Crystal record: CdTiCl6 (R-3m)

CdTiCl6 was derived from PbPtF6 (R-3m) by replacing Pb by Cd, then replacing F by Cl, then replacing Pt by Ti.

We optimised the atoms and lattice with plane-wave rev-vdW-DF2 in VASP, keeping the symmetry.

Computing times, on virtual CPUs of a shared server
Method | k-points | One run
rev-vdW-DF2 (VASP) | 6×6×6 | 5.3 min on 2 CPUs
One run is the wall time to compute the 8-atom cell from scratch, at fixed geometry with those k-points, plus any analysis of its bands, orbitals and charges, which differs between methods.

The crystal is trigonal (R-3m). Its primitive cell in fractional coordinates:
a, b, c = 7.044, 7.044, 7.044 Å; α, β, γ = 111.15°, 111.15°, 111.15°
Cl 0.6907 0.6907 0.976
Cl 0.6907 0.976 0.6907
Cl 0.3093 0.024 0.3093
Cl 0.3093 0.3093 0.024
Cl 0.024 0.3093 0.3093
Cl 0.976 0.6907 0.6907
Ti 0 0 0
Cd 0.5 0.5 0.5

Method | Band gap (eV) | Formation energy (eV/atom) | Volume per atom (Å³) | Harmonic-mean hole mass (m_e)
rev-vdW-DF2 | 1.84 | −1.428 | 31.37 | 3.44

In rev-vdW-DF2 the gap is indirect; the valence edge is mainly Cl p; the conduction edge is mainly Ti d.